Relaxed structures: TiNb4C4

One point defect at a time was put into TiNb4C4: Ti vacancy; Nb-on-Ti antisite; Ti-on-Nb antisite. The perfect cell has 36 atoms. Its lattice was held, and the atoms relaxed.

TiNb4C4 (I4/m), relaxed in r2SCAN+D3(BJ):
{"group": "I4/m", "cell": {"a": 6.988, "c": 4.467}, "sites": [["C", "8h", 0.0965, 0.7049, 0], ["Nb", "8h", 0.1135, 0.6867, 0.5], ["Ti", "2a", 0, 0, 0]]}

A neutral Ti vacancy in TiNb4C4 (I4/m), 36-atom cell, relaxed in r2SCAN:
{"group": "I4/m", "cell": {"a": 9.925, "c": 8.967}, "sites": [["C", "8h", 0.1004, 0.8055, 0.5], ["C", "8h", 0.101, 0.7992, 0], ["C", "16i", 0.099, 0.3027, 0.2488], ["Nb", "8h", 0.0965, 0.283, 0.5], ["Nb", "8h", 0.1011, 0.2845, 0], ["Nb", "16i", 0.1009, 0.7852, 0.2445], ["Ti", "2b", 0, 0, 0.5], ["Ti", "4d", 0, 0.5, 0.25]]}

A neutral Ti vacancy in TiNb4C4 (I4/m), 36-atom cell, relaxed in PBEsol:
{"group": "I4/m", "cell": {"a": 9.855, "c": 8.883}, "sites": [["C", "8h", 0.1002, 0.8051, 0.5], ["C", "8h", 0.1006, 0.8005, 0], ["C", "16i", 0.0992, 0.3027, 0.2491], ["Nb", "8h", 0.097, 0.2844, 0.5], ["Nb", "8h", 0.1014, 0.2861, 0], ["Nb", "16i", 0.101, 0.7865, 0.245], ["Ti", "2b", 0, 0, 0.5], ["Ti", "4d", 0, 0.5, 0.25]]}

A neutral Ti vacancy in TiNb4C4 (I4/m), 36-atom cell, relaxed in r2SCAN+D3(BJ):
{"group": "I4/m", "cell": {"a": 9.883, "c": 8.934}, "sites": [["C", "8h", 0.1004, 0.8054, 0.5], ["C", "8h", 0.1009, 0.8, 0], ["C", "16i", 0.0992, 0.3028, 0.2489], ["Nb", "8h", 0.0965, 0.2837, 0.5], ["Nb", "8h", 0.1009, 0.2852, 0], ["Nb", "16i", 0.1007, 0.786, 0.2446], ["Ti", "2b", 0, 0, 0.5], ["Ti", "4d", 0, 0.5, 0.25]]}

A neutral Nb-on-Ti antisite in TiNb4C4 (I4/m), 36-atom cell, relaxed in r2SCAN:
{"group": "I4/m", "cell": {"a": 9.925, "c": 8.967}, "sites": [["C", "8h", 0.099, 0.8043, 0.5], ["C", "8h", 0.1006, 0.8009, 0], ["C", "16i", 0.0994, 0.3043, 0.2501], ["Nb", "2a", 0, 0, 0], ["Nb", "8h", 0.1001, 0.2864, 0.5], ["Nb", "8h", 0.1007, 0.2875, 0], ["Nb", "16i", 0.0994, 0.7868, 0.2499], ["Ti", "2b", 0, 0, 0.5], ["Ti", "4d", 0, 0.5, 0.25]]}

A neutral Nb-on-Ti antisite in TiNb4C4 (I4/m), 36-atom cell, relaxed in PBEsol:
{"group": "I4/m", "cell": {"a": 9.855, "c": 8.883}, "sites": [["C", "8h", 0.0992, 0.8038, 0.5], ["C", "8h", 0.1006, 0.8006, 0], ["C", "16i", 0.0995, 0.3038, 0.2501], ["Nb", "2a", 0, 0, 0], ["Nb", "8h", 0.1002, 0.2878, 0.5], ["Nb", "8h", 0.1009, 0.2888, 0], ["Nb", "16i", 0.0998, 0.7882, 0.25], ["Ti", "2b", 0, 0, 0.5], ["Ti", "4d", 0, 0.5, 0.25]]}

A neutral Nb-on-Ti antisite in TiNb4C4 (I4/m), 36-atom cell, relaxed in r2SCAN+D3(BJ):
{"group": "I4/m", "cell": {"a": 9.883, "c": 8.934}, "sites": [["C", "8h", 0.0992, 0.8043, 0.5], ["C", "8h", 0.1008, 0.8008, 0], ["C", "16i", 0.0995, 0.3043, 0.2501], ["Nb", "2a", 0, 0, 0], ["Nb", "8h", 0.1, 0.2872, 0.5], ["Nb", "8h", 0.1007, 0.2883, 0], ["Nb", "16i", 0.0994, 0.7876, 0.2499], ["Ti", "2b", 0, 0, 0.5], ["Ti", "4d", 0, 0.5, 0.25]]}

A neutral Ti-on-Nb antisite in TiNb4C4 (I4/m), 36-atom cell, relaxed in r2SCAN:
36
Lattice="-7.0179 0 4.4833 0 -7.0179 -4.4833 7.0179 0 4.4833" pbc="T T T"
Nb -2.218 -6.213 -2.234
Nb 0.808 -4.814 -2.25
C -2.095 -6.33 0
C 4.947 -6.336 0
Ti -4.323 -5.733 0
Nb 2.707 -5.712 0
C 0.681 -4.95 0
Nb -1.294 -4.315 0
Nb 1.305 -2.713 0
C -0.675 -2.069 0
Nb -2.218 -6.213 2.234
C -4.192 -5.584 2.214
Nb 0.808 -4.814 2.25
C -1.439 -4.188 2.241
C 5.579 -4.188 2.242
Ti -3.509 -3.511 2.236
Ti 3.508 -3.511 2.247
C -5.576 -2.831 2.239
C 1.442 -2.831 2.244
Nb -0.803 -2.208 2.24
C -2.831 -1.437 2.242
C 4.187 -1.437 2.241
Nb 2.206 -0.803 2.23
C 2.826 -5.584 2.27
C 0.705 -4.957 4.483
Nb -1.299 -4.314 4.483
Nb 1.3 -2.705 4.483
C -0.678 -2.069 4.483
Nb -2.712 -1.294 4.483
Nb 4.313 -1.297 4.483
C -4.942 -0.658 4.483
C 2.069 -0.673 4.483
Ti -7.011 0.001 4.483
Ti 0.003 0 4.483
Nb -0.803 -2.208 6.726
Nb 2.206 -0.803 6.736

A neutral Ti-on-Nb antisite in TiNb4C4 (I4/m), 36-atom cell, relaxed in PBEsol:
36
Lattice="-6.9687 0 4.4417 0 -6.9687 -4.4417 6.9687 0 4.4417" pbc="T T T"
Nb -2.194 -6.181 -2.213
Nb 0.791 -4.788 -2.228
Ti -6.963 -6.968 0
C -2.085 -6.283 0
C 4.909 -6.29 0
Ti -4.281 -5.686 0
Nb 2.699 -5.665 0
C 0.678 -4.912 0
Nb -1.294 -4.273 0
Nb 1.304 -2.704 0
C -0.673 -2.057 0
Nb -2.194 -6.181 2.213
C -4.164 -5.547 2.193
C 2.805 -5.547 2.249
Nb 0.791 -4.788 2.228
C -1.425 -4.161 2.22
C 5.543 -4.161 2.221
Ti -3.485 -3.487 2.215
Ti 3.484 -3.487 2.226
C -5.54 -2.81 2.219
C 1.428 -2.81 2.222
Nb -0.785 -2.185 2.22
C -2.809 -1.425 2.221
C 4.16 -1.425 2.22
Nb 2.182 -0.786 2.211
C 0.703 -4.919 4.442
Nb -1.296 -4.272 4.442
Nb 1.3 -2.697 4.442
C -0.675 -2.058 4.442
Nb -2.705 -1.294 4.442
Nb 4.271 -1.297 4.442
C -4.904 -0.654 4.442
C 2.057 -0.67 4.442
Ti 0.001 0 4.442
Nb -0.785 -2.185 6.664
Nb 2.182 -0.786 6.672

A neutral Ti-on-Nb antisite in TiNb4C4 (I4/m), 36-atom cell, relaxed in r2SCAN+D3(BJ):
36
Lattice="-6.988 0 4.4669 0 -6.988 -4.4669 6.988 0 4.4669" pbc="T T T"
Nb -2.203 -6.191 -2.226
Nb 0.799 -4.799 -2.242
C -2.089 -6.303 0
C 4.925 -6.311 0
Ti -4.299 -5.703 0
Nb 2.7 -5.681 0
C 0.677 -4.928 0
Nb -1.295 -4.292 0
Nb 1.305 -2.706 0
C -0.671 -2.061 0
Nb -2.203 -6.191 2.226
C -4.173 -5.561 2.205
Nb 0.799 -4.799 2.242
C -1.432 -4.169 2.233
C 5.556 -4.169 2.234
Ti -3.495 -3.496 2.228
Ti 3.493 -3.496 2.239
C -5.553 -2.821 2.231
C 1.435 -2.821 2.236
Nb -0.794 -2.193 2.233
C -2.82 -1.43 2.234
C 4.168 -1.43 2.233
Nb 2.19 -0.794 2.223
C 2.815 -5.561 2.262
C 0.703 -4.935 4.467
Nb -1.299 -4.291 4.467
Nb 1.301 -2.699 4.467
C -0.673 -2.062 4.467
Nb -2.706 -1.295 4.467
Nb 4.289 -1.298 4.467
C -4.92 -0.653 4.467
C 2.061 -0.669 4.467
Ti -6.982 0 4.467
Ti 0.002 0 4.467
Nb -0.794 -2.193 6.701
Nb 2.19 -0.794 6.711
